Relaxed structures: TaMo3Se6Te2

In TaMo3Se6Te2, a fraction x of the Se atoms was replaced by S. Every composition used one cell of 12 atoms with 6 of these sites, and the atoms and the lattice relaxed.

TaMo3Se4S2Te2 (Cm), relaxed in rVV10:
{"group": "Cm", "cell": {"a": 27.235, "b": 3.41, "c": 5.915, "beta": 102.29}, "sites": [["Mo", "2a", 0.1215, 0, 0.8009], ["Mo", "2a", 0.3729, 0, 0.6996], ["Mo", "2a", 0.3732, 0.5, 0.1814], ["S", "2a", 0.0649, 0, 0.4166], ["S", "2a", 0.3164, 0, 0.9702], ["Se", "2a", 0.058, 0.5, 0.9044], ["Se", "2a", 0.1837, 0.5, 0.0307], ["Se", "2a", 0.3117, 0.5, 0.4611], ["Se", "2a", 0.4373, 0, 0.0874], ["Ta", "2a", 0.1201, 0.5, 0.3062], ["Te", "2a", 0.1964, 0, 0.5497], ["Te", "2a", 0.4439, 0.5, 0.5918]]}

TaMo3Se2S4Te2 (Cm), relaxed in rVV10:
{"group": "Cm", "cell": {"a": 26.999, "b": 3.346, "c": 5.831, "beta": 98.4}, "sites": [["Mo", "2a", 0.1232, 0, 0.7887], ["Mo", "2a", 0.3734, 0.5, 0.2065], ["Mo", "2a", 0.3736, 0, 0.716], ["S", "2a", 0.0671, 0, 0.4161], ["S", "2a", 0.1792, 0.5, 0.9896], ["S", "2a", 0.319, 0.5, 0.506], ["S", "2a", 0.4298, 0, 0.0818], ["Se", "2a", 0.0575, 0.5, 0.9055], ["Se", "2a", 0.3083, 0, 0.0021], ["Ta", "2a", 0.1222, 0.5, 0.2815], ["Te", "2a", 0.2001, 0, 0.5143], ["Te", "2a", 0.4466, 0.5, 0.5919]]}

TaMo3SeS5Te2 (Cm), relaxed in rVV10:
{"group": "Cm", "cell": {"a": 26.821, "b": 3.322, "c": 5.812, "beta": 100.06}, "sites": [["Mo", "2a", 0.1208, 0, 0.7791], ["Mo", "2a", 0.3748, 0, 0.7279], ["Mo", "2a", 0.3749, 0.5, 0.219], ["S", "2a", 0.061, 0.5, 0.887], ["S", "2a", 0.0632, 0, 0.3946], ["S", "2a", 0.1788, 0.5, 0.9861], ["S", "2a", 0.3193, 0.5, 0.5097], ["S", "2a", 0.4321, 0, 0.1016], ["Se", "2a", 0.3088, 0, 0.0054], ["Ta", "2a", 0.1191, 0.5, 0.2631], ["Te", "2a", 0.1985, 0, 0.5117], ["Te", "2a", 0.4489, 0.5, 0.6149]]}

TaMo3S6Te2 (Cm), relaxed in rVV10:
{"group": "Cm", "cell": {"a": 26.812, "b": 3.299, "c": 5.789, "beta": 101.48}, "sites": [["Mo", "2a", 0.1263, 0, 0.799], ["Mo", "2a", 0.1267, 0.5, 0.2841], ["Mo", "2a", 0.3791, 0.5, 0.2075], ["S", "2a", 0.0676, 0.5, 0.9053], ["S", "2a", 0.1829, 0, 0.5135], ["S", "2a", 0.1862, 0.5, 0.0111], ["S", "2a", 0.3205, 0, 0.993], ["S", "2a", 0.4375, 0.5, 0.5994], ["S", "2a", 0.4394, 0, 0.1071], ["Ta", "2a", 0.3809, 0, 0.7241], ["Te", "2a", 0.0524, 0, 0.3913], ["Te", "2a", 0.3006, 0.5, 0.4646]]}
